Relaxed structures: MgScB4

One point defect at a time was put into MgScB4: B vacancy (site 1 of 2); B vacancy (site 2 of 2); Mg vacancy. The perfect cell has 24 atoms. Its lattice was held, and the atoms relaxed.

A neutral B vacancy (site 1 of 2) in MgScB4 (Pmmm), 24-atom cell, relaxed in PBEsol (VASP):
{"group": "Fmm2", "cell": {"a": 7.0, "b": 12.433, "c": 10.637}, "sites": [["B", "4a", 0, 0, 0.0827], ["B", "4a", 0, 0, 0.3979], ["B", "4a", 0, 0, 0.9176], ["B", "8c", 0, 0.1238, 0.1673], ["B", "8c", 0, 0.1241, 0.8329], ["B", "8c", 0, 0.1256, 0.3328], ["B", "8c", 0, 0.1385, 0.6758], ["B", "8c", 0, 0.2492, 0.0825], ["B", "8c", 0, 0.2496, 0.4163], ["Mg", "8b", 0.25, 0.25, 0.2522], ["Mg", "8d", 0.2414, 0, 0.7475], ["Sc", "16e", 0.2486, 0.1246, 0.5006]]}

A neutral B vacancy (site 2 of 2) in MgScB4 (Pmmm), 24-atom cell, relaxed in PBEsol (VASP):
{"group": "Fmm2", "cell": {"a": 7.0, "b": 12.433, "c": 10.637}, "sites": [["B", "4a", 0, 0, 0.0428], ["B", "4a", 0, 0, 0.2061], ["B", "4a", 0, 0, 0.7238], ["B", "8c", 0, 0.1233, 0.9585], ["B", "8c", 0, 0.1238, 0.2911], ["B", "8c", 0, 0.1253, 0.7893], ["B", "8c", 0, 0.136, 0.4521], ["B", "8c", 0, 0.2489, 0.5425], ["B", "8c", 0, 0.249, 0.2072], ["Mg", "16e", 0.2466, 0.1246, 0.6254], ["Sc", "8b", 0.25, 0.25, 0.3751], ["Sc", "8d", 0.2474, 0, 0.3759]]}
